Relaxed structures: In2GaAl3Sb6

In In2GaAl3Sb6, every Sb atom was replaced by P or As. Each began in the structure of In2GaAl3Sb6, and the atoms and the lattice relaxed within its symmetry.

In2GaAl3Sb6 (C222), relaxed in PBEsol:
{"group": "C222", "cell": {"a": 6.27, "b": 18.803, "c": 6.259}, "sites": [["Al", "2a", 0, 0, 0], ["Al", "4g", 0, 0.3363, 0], ["Ga", "2c", 0, 0.5, 0.5], ["In", "4h", 0, 0.1666, 0.5], ["Sb", "4k", 0.25, 0.25, 0.2277], ["Sb", "8l", 0.2413, 0.4203, 0.7544]]}

In2GaAl3P6 (C222), relaxed in PBEsol:
{"group": "C222", "cell": {"a": 5.603, "b": 16.801, "c": 5.582}, "sites": [["Al", "2a", 0, 0, 0], ["Al", "4g", 0, 0.3364, 0], ["Ga", "2c", 0, 0.5, 0.5], ["In", "4h", 0, 0.166, 0.5], ["P", "4k", 0.25, 0.25, 0.2226], ["P", "8l", 0.2391, 0.4211, 0.7578]]}

In2GaAl3As6 (C222), relaxed in r2SCAN:
{"group": "C222", "cell": {"a": 5.819, "b": 17.448, "c": 5.808}, "sites": [["Al", "2a", 0, 0, 0], ["Al", "4g", 0, 0.3362, 0], ["As", "4k", 0.25, 0.25, 0.2232], ["As", "8l", 0.2397, 0.4208, 0.7581], ["Ga", "2c", 0, 0.5, 0.5], ["In", "4h", 0, 0.1662, 0.5]]}

In2GaAl3As6 (C222), relaxed in PBEsol:
{"group": "C222", "cell": {"a": 5.81, "b": 17.422, "c": 5.793}, "sites": [["Al", "2a", 0, 0, 0], ["Al", "4g", 0, 0.3364, 0], ["As", "4k", 0.25, 0.25, 0.2234], ["As", "8l", 0.2399, 0.4208, 0.7574], ["Ga", "2c", 0, 0.5, 0.5], ["In", "4h", 0, 0.1663, 0.5]]}

In2GaAl3As6 (C222), held on the lattice of In2GaAl3Sb6, relaxed in r2SCAN:
{"group": "C222", "cell": {"a": 6.295, "b": 18.879, "c": 6.288}, "sites": [["Al", "2a", 0, 0, 0], ["Al", "4g", 0, 0.335, 0], ["As", "4k", 0.25, 0.25, 0.2274], ["As", "8l", 0.2408, 0.4199, 0.7589], ["Ga", "2c", 0, 0.5, 0.5], ["In", "4h", 0, 0.1655, 0.5]]}

In2GaAl3As6 (C222), held on the lattice of In2GaAl3Sb6, relaxed in PBEsol:
{"group": "C222", "cell": {"a": 6.27, "b": 18.803, "c": 6.259}, "sites": [["Al", "2a", 0, 0, 0], ["Al", "4g", 0, 0.3351, 0], ["As", "4k", 0.25, 0.25, 0.228], ["As", "8l", 0.2408, 0.42, 0.7584], ["Ga", "2c", 0, 0.5, 0.5], ["In", "4h", 0, 0.1656, 0.5]]}
